Relaxed structures from a DFT study of interstitial P in BN (P63/mmc)

They can include metastable forms and reference structures, such as a clean host or a free molecule. Learned potentials proposed many of the starting structures, and made any amorphous part.

A periodic cell (B48N48P, charge -3), relaxed in r2SCAN+rVV10 with forces of up to 0.21 eV/Å left:
97
Lattice="3.7508 -6.4965 6.5286 -7.5016 0 6.5286 -5.001 -8.662 0" pbc="T T T"
B -3.872 -9.354 1.605
N -3.745 -3.607 1.728
B -1.189 -0.743 1.716
B -2.517 -7.219 1.833
N -2.491 -5.764 1.812
B -3.742 -5.045 1.808
B -1.241 -5.042 1.781
B -2.491 -2.875 1.814
N -2.513 -1.455 1.842
N -4.997 -5.75 1.889
N -1.241 -3.611 1.869
N -3.737 -7.903 2.045
B -5 -7.199 2.041
B 0.019 -2.87 1.981
N -6.255 -7.905 2.116
N -4.973 -10.157 2.286
B -5.017 -1.412 4.661
N -8.749 -9.371 4.802
N -1.255 -9.375 4.833
B -8.752 -7.928 4.808
N -0.005 -7.213 4.787
B -6.27 -3.593 4.787
N -5.007 -2.87 4.799
N -2.494 -11.55 4.873
B -7.503 -10.092 4.905
B -4.999 -10.107 4.929
B -2.503 -10.109 4.9
B -1.246 -7.929 4.879
B -7.508 -5.763 4.895
B 0.03 -5.769 4.927
N -6.254 -5.045 4.908
B -3.763 -3.59 4.911
N -2.502 -2.878 4.944
B -3.737 -12.298 4.967
N -4.993 -11.557 5.011
N -6.253 -9.376 4.984
N -3.747 -9.379 4.998
B -6.255 -7.934 4.974
B -3.75 -7.939 4.99
N -7.507 -7.207 4.956
N -5.002 -7.21 5.013
N -2.5 -7.208 4.991
B -5.007 -5.767 4.97
B -2.497 -5.765 4.982
N 1.28 -5.07 4.99
N -3.754 -5.04 4.966
N -1.243 -5.049 4.982
B -1.245 -3.604 4.987
N -10.033 -10.086 8.05
N -7.512 -10.099 8.05
N -6.244 -12.266 8.097
B -7.503 -11.542 8.055
B -4.991 -11.543 8.149
N -4.998 -10.099 8.105
B -8.788 -9.381 8.076
B -6.257 -9.378 8.072
B -3.743 -9.374 8.12
N -6.257 -7.94 8.077
N -3.743 -7.938 8.092
N -1.239 -7.938 8.117
B -7.507 -7.219 8.145
B -2.492 -7.218 8.112
N -4.991 -5.766 8.092
N -2.486 -5.769 8.068
B -1.228 -5.055 8.117
B -3.744 -5.045 8.09
N -3.751 -3.596 8.05
B -5.012 -2.86 8.117
N -2.491 -10.101 8.151
B -1.238 -9.378 8.169
N -8.76 -7.932 8.158
B -4.998 -7.213 8.183
B 0.025 -7.229 8.231
N -7.493 -5.774 8.231
N 0.019 -5.772 8.213
B -6.237 -5.045 8.198
N -3.746 -12.259 8.277
B -2.493 -11.54 8.282
N -6.242 -3.611 8.265
B -3.72 -13.714 8.379
N -5.063 -7.218 10.73
N -2.469 -7.201 10.917
B -7.487 -14.422 11.012
N -8.727 -13.68 10.993
B -6.246 -7.918 11.061
N -6.236 -13.697 11.189
B -8.747 -12.282 11.205
N -7.498 -11.533 11.237
B -4.993 -10.091 11.226
N -6.258 -9.377 11.178
N -3.751 -9.4 11.178
B -6.251 -12.26 11.255
N -5.004 -11.54 11.331
B -7.499 -10.092 11.272
B -3.802 -7.896 11.31
B -4.914 -5.868 11.442
P -4.061 -7.017 13.039

A periodic cell (B48N48P, charge -1), relaxed in r2SCAN+rVV10 with forces of up to 0.24 eV/Å left:
97
Lattice="3.7508 -6.4965 6.5286 -7.5016 0 6.5286 -5.001 -8.662 0" pbc="T T T"
N -3.744 -7.953 1.206
B -5.005 -7.227 1.155
B -3.756 -5.062 1.398
B -1.251 -0.727 1.397
N -2.506 -5.784 1.463
N -3.751 -3.623 1.542
N -2.496 -1.451 1.537
N -0.001 -1.449 1.462
B -1.256 -5.064 1.594
N -1.251 -3.617 1.599
B -2.501 -2.897 1.571
B 0 -2.891 1.59
P -4.968 -7.199 3.679
N 1.252 -5.035 4.834
B -3.752 -12.254 4.891
N -2.501 -11.536 4.861
N -8.751 -9.367 4.941
N -1.254 -9.365 4.939
N 0.008 -7.198 4.933
B 0.004 -5.756 4.929
B -4.994 -1.433 4.898
N -4.998 -11.542 4.992
B -7.493 -10.092 5.037
B -2.512 -10.091 4.986
B -8.75 -7.916 4.952
B -1.25 -7.914 5.028
N -1.237 -5.035 5.032
B -6.258 -3.597 5.005
B -1.247 -3.594 5.018
N -5.001 -2.872 4.979
N -2.496 -2.874 5.039
B -5 -10.099 5.103
N -6.256 -9.394 5.143
B -6.246 -7.92 5.051
B -3.75 -7.92 5.08
N -7.533 -7.189 5.095
B -4.999 -5.761 5.088
B -7.515 -5.75 5.059
N -6.278 -5.015 5.14
B -3.745 -3.6 5.073
N -3.745 -9.4 5.157
N -2.463 -7.193 5.204
B -2.487 -5.755 5.158
N -3.726 -5.019 5.21
N -5.009 -7.202 5.572
N -2.513 -14.451 7.723
N -1.253 -12.268 7.724
B -3.75 -13.727 7.941
B -11.252 -9.388 7.945
B -10.006 -7.229 7.948
N -3.746 -12.283 8.011
B -2.496 -11.557 7.951
N -10.009 -10.108 8.109
N -2.497 -10.122 8.125
B -1.249 -9.396 8.133
N -8.762 -7.947 8.123
B 0.003 -7.229 8.122
N 0.005 -5.785 8.098
N -6.248 -12.28 8.202
B -7.502 -11.556 8.226
B -4.994 -11.561 8.155
N -7.506 -10.113 8.227
N -5 -10.119 8.224
B -8.756 -9.39 8.155
B -6.252 -9.391 8.239
B -3.747 -9.396 8.207
N -1.246 -7.952 8.197
B -7.508 -7.228 8.203
B -2.499 -7.23 8.233
N -7.508 -5.782 8.207
N -2.496 -5.784 8.248
B -6.254 -5.06 8.23
B -1.245 -5.063 8.188
N -6.254 -3.612 8.197
N -3.753 -3.614 8.242
B -5.003 -2.89 8.19
N -3.749 -7.954 8.275
N -6.257 -7.949 8.274
B -5.002 -7.228 8.269
N -5.004 -5.781 8.281
B -3.752 -5.062 8.252
B -7.5 -14.422 11.323
N -8.753 -13.699 11.294
B -8.756 -12.253 11.331
N -7.507 -11.527 11.338
N -4.999 -7.202 11.333
N -2.497 -7.204 11.343
B -5.003 -5.759 11.321
N -6.257 -13.696 11.369
B -6.258 -12.252 11.381
B -7.512 -10.082 11.391
B -5.007 -10.086 11.425
N -6.256 -9.363 11.39
N -3.757 -9.363 11.435
B -6.252 -7.92 11.388
B -3.748 -7.925 11.36
N -5.016 -11.525 11.463

A periodic cell (B48N48P, charge +1, net moment 2 μB), relaxed in r2SCAN+rVV10 with forces of up to 0.13 eV/Å left:
97
Lattice="3.7508 -6.4965 6.5286 -7.5016 0 6.5286 -5.001 -8.662 0" pbc="T T T"
B -5.006 -7.224 1.071
N -3.747 -7.95 1.186
N -2.504 -5.784 1.448
B -3.747 -5.054 1.376
N -0.001 -1.448 1.441
B -1.254 -0.734 1.372
N -3.751 -3.621 1.531
N -2.497 -1.449 1.525
B -1.254 -5.06 1.592
N -1.252 -3.617 1.594
B -2.499 -2.895 1.559
B -0.002 -2.892 1.582
P -4.903 -7.212 3.485
N 1.244 -5.034 4.822
B -3.755 -12.255 4.876
N -2.505 -11.531 4.855
N -8.751 -9.364 4.946
N 0 -7.202 4.918
B -0.001 -5.759 4.912
B -5.001 -1.426 4.889
N -5.005 -11.531 4.975
B -7.513 -10.094 5.038
B -2.493 -10.099 4.994
N -1.251 -9.366 4.957
B -8.764 -7.922 4.957
B -1.238 -7.926 5.034
N -1.253 -5.039 5.007
B -6.255 -3.58 4.998
B -1.254 -3.595 4.995
N -5 -2.87 4.972
N -2.502 -2.87 5.015
B -5.004 -10.104 5.126
N -7.516 -7.198 5.132
B -7.515 -5.749 5.074
B -3.751 -3.583 5.062
N -6.259 -9.377 5.182
N -3.745 -9.387 5.194
N -2.483 -7.203 5.231
B -2.488 -5.753 5.167
N -6.262 -5.023 5.162
N -3.744 -5.026 5.222
B -6.308 -7.951 5.279
B -3.697 -7.961 5.323
B -5.007 -5.697 5.304
N -5.003 -7.203 5.376
N -2.509 -14.447 7.716
N -1.252 -12.27 7.718
B -3.757 -13.724 7.928
B -2.504 -11.553 7.942
B -11.251 -9.398 7.913
B -9.996 -7.225 7.921
N -3.748 -12.282 8.008
N -10.01 -10.109 8.09
N -2.498 -10.122 8.126
B -8.757 -9.392 8.146
B -1.248 -9.394 8.131
N -8.762 -7.947 8.111
B 0.003 -7.227 8.116
N 0.005 -5.782 8.095
N -6.25 -12.281 8.207
B -7.503 -11.558 8.233
B -4.999 -11.562 8.162
N -7.508 -10.114 8.229
N -5.001 -10.119 8.236
B -3.749 -9.4 8.229
N -1.245 -7.952 8.201
B -7.51 -7.226 8.216
N -7.509 -5.783 8.216
B -6.258 -5.058 8.249
B -1.247 -5.062 8.195
N -6.257 -3.614 8.196
N -3.755 -3.615 8.243
B -5.006 -2.892 8.187
B -6.255 -9.397 8.259
N -6.258 -7.95 8.272
N -3.75 -7.954 8.277
B -5.004 -7.229 8.301
B -2.496 -7.229 8.256
N -5.005 -5.783 8.281
N -2.498 -5.785 8.258
B -3.75 -5.059 8.273
B -7.5 -14.422 11.308
N -8.752 -13.697 11.288
B -8.754 -12.252 11.319
N -7.502 -11.53 11.333
B -3.752 -7.922 11.345
N -5.001 -7.2 11.322
N -2.498 -7.204 11.333
B -5.005 -5.756 11.308
N -6.251 -13.695 11.357
B -6.252 -12.251 11.367
N -4.999 -11.531 11.443
B -7.5 -10.088 11.389
B -5.001 -10.085 11.407
N -6.251 -9.366 11.38
N -3.749 -9.365 11.413
B -6.25 -7.922 11.377

A periodic cell (B48N48P, charge -2, net moment 1 μB), relaxed in r2SCAN+rVV10 with forces of up to 0.18 eV/Å left:
97
Lattice="3.7508 -6.4965 6.5286 -7.5016 0 6.5286 -5.001 -8.662 0" pbc="T T T"
B -2.492 -7.215 1.649
N -3.744 -7.935 1.742
N -4.987 -5.764 1.716
N -2.487 -5.768 1.653
B -3.736 -5.045 1.681
B -1.231 -5.043 1.674
N -3.736 -3.605 1.707
N -1.235 -3.597 1.744
B -3.735 -9.384 1.787
B -4.994 -7.206 1.816
B -2.49 -2.877 1.805
B 0.024 -2.876 1.785
B -1.237 -0.71 1.792
N 0.034 -1.446 1.946
N -6.239 -7.905 1.974
N -2.506 -1.449 1.958
N -0.019 -7.197 4.631
N 1.236 -5.025 4.643
B -0.001 -5.76 4.701
B -3.743 -12.273 4.799
N -2.488 -11.542 4.825
N -1.237 -9.376 4.815
B -1.232 -7.923 4.784
N -1.254 -5.037 4.844
B -6.253 -3.599 4.804
B -4.997 -1.423 4.818
N -4.994 -11.539 4.92
B -2.481 -10.101 4.884
N -8.736 -9.372 4.931
B -8.737 -7.93 4.922
N -2.493 -7.208 4.9
B -7.489 -5.768 4.906
B -2.495 -5.765 4.907
N -6.238 -5.05 4.906
B -3.749 -3.594 4.937
B -1.243 -3.598 4.917
N -4.992 -2.876 4.868
B -7.491 -10.094 4.978
B -4.987 -10.098 4.978
N -6.237 -9.376 5.026
N -3.735 -9.375 4.969
B -6.237 -7.933 5.02
B -3.737 -7.931 4.979
N -7.486 -7.211 4.986
N -4.988 -7.211 5.011
B -4.992 -5.767 4.973
N -3.744 -5.041 4.952
N -2.493 -2.876 4.968
P 2.501 -7.215 6.098
N -6.237 -12.265 8.136
B -7.491 -11.541 8.103
N -7.492 -10.099 8.096
B -8.739 -9.375 8.13
N -8.746 -7.933 8.126
N -3.739 -3.599 8.104
N -3.738 -12.258 8.234
B -4.989 -11.533 8.172
B -2.487 -11.537 8.206
N -9.989 -10.097 8.185
N -4.989 -10.095 8.178
N -2.483 -10.099 8.151
B -6.242 -9.36 8.19
B -3.735 -9.361 8.211
B -1.235 -9.376 8.198
N -1.233 -7.936 8.212
B -7.481 -7.218 8.205
B -2.497 -7.219 8.234
N -7.489 -5.765 8.203
N -2.486 -5.768 8.194
B -3.75 -5.05 8.197
B -1.237 -5.05 8.189
B -6.224 -5.05 8.228
N -6.238 -3.599 8.193
B -4.989 -2.88 8.159
B -3.734 -13.7 8.34
N -6.252 -7.937 8.284
N -3.727 -7.939 8.29
B 0.012 -7.219 8.326
N -4.987 -5.756 8.285
N 0.018 -5.769 8.276
B -4.989 -7.211 8.686
N -4.988 -7.208 10.458
N -6.239 -9.403 11.143
B -7.479 -14.425 11.231
N -8.718 -13.693 11.165
B -4.986 -10.108 11.211
N -3.733 -9.405 11.171
B -6.199 -7.908 11.233
N -2.461 -7.199 11.189
B -4.991 -5.814 11.235
B -8.735 -12.276 11.274
B -6.237 -12.264 11.334
N -4.984 -11.553 11.338
N -7.486 -11.543 11.3
B -7.475 -10.095 11.262
B -3.784 -7.907 11.252
N -6.226 -13.703 11.355

A periodic cell (B48N48P, net moment 1 μB), relaxed in r2SCAN+rVV10 with forces of up to 0.15 eV/Å left:
97
Lattice="3.7508 -6.4965 6.5286 -7.5016 0 6.5286 -5.001 -8.662 0" pbc="T T T"
B -5 -7.226 1.111
N -3.743 -7.955 1.197
B -3.752 -5.061 1.39
N -0.001 -1.449 1.446
B -1.252 -0.731 1.381
N -2.505 -5.785 1.46
N -3.751 -3.624 1.535
N -2.497 -1.45 1.525
B -1.255 -5.062 1.594
N -1.252 -3.617 1.594
B -2.501 -2.896 1.563
B -0.001 -2.892 1.583
P -5.052 -7.225 3.595
N -2.504 -11.528 4.844
N 1.25 -5.035 4.825
B -3.753 -12.254 4.877
N -8.753 -9.369 4.943
N -1.253 -9.363 4.941
N 0.004 -7.199 4.92
B 0.002 -5.756 4.918
B -4.997 -1.429 4.897
N -4.998 -11.536 4.981
B -7.501 -10.092 5.038
B -2.502 -10.09 4.968
B -8.757 -7.92 4.957
B -6.261 -7.933 5.027
B -1.24 -7.921 5.027
N -1.243 -5.035 5.02
B -6.254 -3.592 4.997
B -1.248 -3.592 5.009
N -5.001 -2.874 4.98
N -2.498 -2.874 5.036
B -5.012 -10.099 5.097
N -6.259 -9.396 5.146
N -3.747 -9.376 5.146
N -7.533 -7.194 5.101
B -7.52 -5.761 5.064
N -6.262 -5.029 5.143
B -3.746 -3.586 5.079
N -2.471 -7.194 5.23
B -2.484 -5.748 5.175
N -3.728 -5.017 5.242
B -3.706 -7.936 5.28
B -4.989 -5.718 5.253
N -4.996 -7.199 5.49
N -2.509 -14.449 7.712
N -1.253 -12.269 7.71
B -3.751 -13.726 7.927
B -2.498 -11.556 7.934
B -11.25 -9.393 7.928
B -10.003 -7.229 7.944
N -3.746 -12.282 7.999
N -10.007 -10.109 8.1
N -2.496 -10.122 8.117
B -1.247 -9.395 8.13
N -8.761 -7.946 8.122
B 0.004 -7.227 8.119
N 0.006 -5.783 8.092
N -6.246 -12.279 8.204
B -7.5 -11.556 8.231
B -4.994 -11.56 8.152
N -7.504 -10.112 8.227
N -4.998 -10.118 8.226
B -8.754 -9.39 8.151
B -6.252 -9.391 8.245
B -3.746 -9.398 8.22
N -1.245 -7.951 8.201
B -7.507 -7.227 8.21
N -7.508 -5.782 8.212
B -6.256 -5.059 8.245
B -1.244 -5.061 8.195
N -6.255 -3.613 8.197
N -3.752 -3.613 8.249
B -5.003 -2.89 8.19
N -3.748 -7.953 8.284
N -6.256 -7.948 8.281
B -5.003 -7.228 8.297
B -2.496 -7.228 8.257
N -5.003 -5.781 8.293
N -2.496 -5.783 8.264
B -3.75 -5.059 8.275
B -7.503 -14.422 11.322
N -8.755 -13.696 11.292
B -8.755 -12.251 11.321
N -7.504 -11.529 11.335
N -5.001 -7.204 11.327
N -2.499 -7.206 11.342
B -5.003 -5.76 11.314
N -6.258 -13.697 11.373
B -6.255 -12.255 11.381
B -7.506 -10.087 11.388
B -5.004 -10.088 11.418
N -6.254 -9.366 11.385
N -3.752 -9.368 11.42
B -6.251 -7.924 11.379
B -3.749 -7.926 11.353
N -5.008 -11.529 11.461

A periodic cell (B48N48P, charge +2, net moment 1 μB), relaxed in r2SCAN+rVV10 with forces of up to 0.18 eV/Å left:
97
Lattice="3.7508 -6.4965 6.5286 -7.5016 0 6.5286 -5.001 -8.662 0" pbc="T T T"
P -4.604 -6.964 0.578
N -1.248 -3.586 1.734
B 0 -2.869 1.697
B -3.762 -9.399 1.819
B -1.224 -5.021 1.778
N -3.754 -3.599 1.802
B -2.495 -2.869 1.753
N -2.509 -1.43 1.757
N -0.01 -1.419 1.82
B -1.274 -0.717 1.926
N -3.789 -7.886 1.982
B -2.443 -7.178 1.953
N -4.99 -5.813 1.998
N -2.472 -5.745 1.977
B -3.702 -5.004 1.974
N -6.298 -7.949 2.198
B -5.07 -7.246 2.715
N -5.002 -7.226 4.387
B -3.754 -12.289 4.807
N -2.499 -11.567 4.76
B -2.494 -10.126 4.844
N -3.754 -9.394 4.843
B -6.293 -7.971 4.771
B -3.721 -7.971 4.763
B -5.004 -5.747 4.776
N 1.249 -5.067 4.77
N -5 -11.561 4.911
B -5.006 -10.126 4.893
N -8.759 -9.393 4.917
N -6.252 -9.389 4.913
N -1.253 -9.399 4.873
B -8.766 -7.955 4.859
B -1.243 -7.958 4.904
N -7.506 -7.228 4.88
N -2.507 -7.231 4.862
N -0.004 -7.23 4.897
B -7.516 -5.783 4.872
B -2.495 -5.781 4.905
B 0.001 -5.787 4.879
N -6.253 -5.067 4.86
N -3.757 -5.065 4.882
N -1.252 -5.064 4.938
B -6.26 -3.61 4.91
N -5.009 -2.894 4.931
B -5.01 -1.45 4.879
B -7.513 -10.118 4.959
B -3.758 -3.608 4.955
B -1.253 -3.619 4.952
N -2.505 -2.897 4.982
N -5.005 -5.761 8.018
N -2.506 -5.76 8.034
B -3.757 -5.033 8.031
N -3.757 -3.584 8.05
N -6.256 -12.26 8.112
B -7.505 -11.531 8.084
N -7.51 -10.084 8.114
N -5.003 -10.099 8.127
B -6.253 -9.369 8.109
B -3.759 -9.374 8.136
N -6.256 -7.925 8.091
N -3.752 -7.933 8.058
N -1.257 -7.937 8.147
B -5.003 -7.206 8.059
B -2.505 -7.204 8.075
B -6.247 -5.031 8.094
B -1.256 -5.042 8.109
N -6.257 -3.584 8.122
B -5.007 -2.869 8.113
B -5.012 -11.54 8.182
N -10.016 -10.073 8.202
N -2.502 -10.112 8.229
B -8.752 -9.366 8.194
B -1.257 -9.371 8.233
B -7.491 -7.193 8.179
B -0.011 -7.21 8.218
N -7.498 -5.752 8.177
N -0.005 -5.767 8.22
N -3.757 -12.27 8.335
N -8.753 -7.918 8.282
B -3.777 -13.716 8.43
B -2.54 -11.531 8.364
N -8.761 -13.731 10.962
B -7.508 -14.453 11.12
B -8.757 -12.284 11.111
N -7.508 -11.563 11.233
B -5.009 -5.791 11.159
N -6.26 -13.729 11.258
B -6.257 -12.284 11.284
B -3.76 -7.951 11.328
N -5.007 -7.229 11.287
N -2.508 -7.224 11.293
N -5.009 -11.564 11.398
B -7.501 -10.12 11.357
B -5.007 -10.116 11.412
N -6.255 -9.397 11.41
N -3.756 -9.393 11.421
B -6.255 -7.952 11.386

A periodic cell (B48N48P, charge +1, net moment 2 μB), relaxed in r2SCAN+rVV10 with forces of up to 0.16 eV/Å left:
97
Lattice="3.7508 -6.4965 6.5286 -7.5016 0 6.5286 -5.001 -8.662 0" pbc="T T T"
B -4.99 -7.218 1.642
N -4.992 -5.773 1.565
B -3.74 -5.054 1.631
N -3.747 -3.609 1.614
B -3.733 -9.385 1.706
N -6.242 -7.938 1.652
N -3.739 -7.941 1.688
B -2.487 -7.22 1.684
N -2.49 -5.775 1.701
B -1.237 -5.058 1.723
N -1.241 -3.611 1.739
B -2.495 -2.888 1.7
B 0.013 -2.889 1.747
N -2.494 -1.444 1.692
N 0.013 -1.444 1.724
B -1.242 -0.721 1.706
N -3.743 -9.397 4.74
B -3.742 -12.285 4.803
N -4.993 -11.563 4.769
N -2.49 -11.564 4.801
B -7.498 -10.12 4.846
B -4.997 -10.119 4.751
B -2.491 -10.12 4.78
N -6.249 -9.395 4.785
B -6.249 -7.954 4.835
B -3.742 -7.952 4.763
N -4.997 -7.234 4.811
N -2.489 -7.232 4.785
B -2.492 -5.789 4.822
N -1.243 -5.066 4.822
B -1.243 -3.622 4.806
N -2.496 -2.9 4.846
N -8.752 -9.401 4.924
N -1.241 -9.397 4.857
B -1.241 -7.953 4.854
N -7.499 -7.232 4.945
N 0.011 -7.232 4.945
B -4.99 -5.799 4.924
B 0.006 -5.786 4.875
N -3.747 -5.07 4.879
N 1.257 -5.067 4.878
B -3.735 -3.63 4.931
B -8.75 -7.958 4.955
B -4.989 -1.46 5.043
B 1.241 -7.947 5.132
B -7.497 -5.807 5.118
N -6.242 -5.082 5.113
N -4.988 -2.908 5.077
N -6.242 -0.734 5.115
B -6.198 -3.655 5.223
N -8.754 -5.09 5.255
N -7.496 -2.904 5.33
B -3.717 -9.377 7.592
N -4.987 -10.102 7.682
N -2.471 -10.111 7.719
N -3.731 -7.93 7.7
N -3.736 -12.27 7.944
B -4.985 -11.557 7.857
B -2.48 -11.556 7.91
B -6.247 -9.376 7.865
B -4.983 -7.211 7.902
B -2.481 -7.212 7.903
N -6.23 -12.265 8.004
N -7.479 -10.104 8.029
B -1.231 -9.385 7.952
N -6.232 -7.937 7.953
N -1.241 -7.942 8.001
N -2.482 -5.777 8.035
B -3.738 -13.714 8.095
B -7.485 -11.549 8.056
B -8.731 -9.382 8.142
B -7.483 -7.22 8.123
B 0.009 -7.218 8.131
N -4.981 -5.78 8.079
N 0.012 -5.774 8.112
B -3.73 -5.053 8.088
B -1.233 -5.049 8.059
N -3.732 -3.61 8.142
N -9.981 -10.107 8.207
N -8.734 -7.94 8.17
N -7.483 -5.779 8.213
B -6.231 -5.059 8.19
N -6.236 -3.614 8.236
B -4.982 -2.889 8.204
P -4.041 -9.532 9.96
B -8.746 -12.285 11.425
B -7.498 -14.446 11.544
N -8.746 -13.73 11.482
N -6.248 -13.732 11.529
N -7.495 -11.562 11.523
B -4.999 -5.778 11.519
B -6.257 -12.296 11.612
B -7.511 -10.12 11.554
N -5.003 -7.221 11.696
N -6.272 -9.395 11.781
B -3.745 -7.9 11.783
B -5.052 -10.153 11.87

A periodic cell (B48N48P, net moment 1 μB), relaxed in r2SCAN+rVV10 with forces of up to 0.17 eV/Å left:
97
Lattice="3.7508 -6.4965 6.5286 -7.5016 0 6.5286 -5.001 -8.662 0" pbc="T T T"
B -2.526 -7.218 1.608
N -2.519 -5.77 1.647
N -3.771 -7.936 1.712
B -3.772 -5.057 1.735
B -1.267 -5.051 1.654
B -3.759 -9.386 1.768
B -5.023 -7.211 1.831
N -5.019 -5.768 1.751
N -3.783 -3.617 1.838
N -1.263 -3.613 1.829
B 0.001 -2.884 1.819
B -1.237 -0.704 1.813
B -2.529 -2.93 1.944
N 0.026 -1.457 1.943
N -6.259 -7.903 2.014
N -2.539 -1.455 2.15
N -0.023 -7.165 4.388
B -1.256 -7.893 4.612
B -0.012 -5.732 4.621
N -1.251 -9.338 4.675
N 1.244 -5.013 4.685
B -3.755 -12.231 4.827
N -2.504 -11.507 4.826
B -2.5 -10.06 4.817
N -2.499 -7.178 4.795
B -2.506 -5.736 4.848
N -1.253 -5.017 4.814
N -5.002 -11.513 4.924
B -5.001 -10.065 4.946
N -3.748 -9.341 4.91
B -3.751 -7.897 4.896
B -7.511 -5.729 4.894
B -5.006 -5.735 4.937
N -6.258 -5.008 4.909
N -3.754 -5.011 4.933
B -6.263 -3.566 4.86
B -1.251 -3.574 4.921
N -5.012 -2.846 4.937
B -5.013 -1.402 4.929
B -7.506 -10.064 4.999
N -8.762 -9.341 4.985
N -6.254 -9.344 4.995
B -8.761 -7.896 4.953
B -6.257 -7.899 4.966
N -7.51 -7.172 4.96
N -5.003 -7.177 4.954
B -3.757 -3.568 4.961
N -2.503 -2.849 4.984
P 1.444 -7.769 6.786
N -7.519 -10.104 8.028
N -5.02 -10.107 8.049
B -6.269 -9.382 8.012
N -8.775 -7.936 8.044
N -6.272 -7.936 7.989
B -7.526 -7.213 8.018
B -5.02 -7.215 8.014
N -5.019 -5.771 8.036
N -6.27 -12.271 8.143
B -7.519 -11.547 8.079
B -8.769 -9.381 8.065
B -3.771 -9.385 8.092
N -3.772 -7.941 8.065
N -7.521 -5.767 8.059
B -3.767 -5.051 8.085
B -6.269 -5.048 8.083
N -3.767 -3.609 8.087
B -5.014 -2.882 8.139
B -5.019 -11.547 8.153
B -2.52 -11.55 8.246
N -10.013 -10.102 8.154
N -2.524 -10.108 8.185
B -2.528 -7.219 8.185
N -2.518 -5.775 8.155
B -1.268 -5.049 8.239
N -6.262 -3.609 8.184
N -3.774 -12.265 8.274
B -1.282 -9.389 8.306
B -3.758 -13.7 8.432
N -1.294 -7.947 8.356
N -0.025 -5.763 8.434
B -0.064 -7.209 8.481
N -6.256 -9.353 10.926
B -6.27 -7.9 10.888
N -5.001 -7.176 10.979
B -7.504 -10.064 11.127
B -5.013 -10.066 11.152
N -3.762 -9.341 11.237
B -3.751 -7.9 11.183
B -5.008 -5.729 11.152
N -8.762 -13.675 11.293
B -8.758 -12.228 11.318
B -6.26 -12.226 11.341
N -7.508 -11.502 11.278
N -5.01 -11.501 11.322
B -7.511 -14.393 11.362
N -6.262 -13.668 11.426
N -2.513 -7.176 11.355
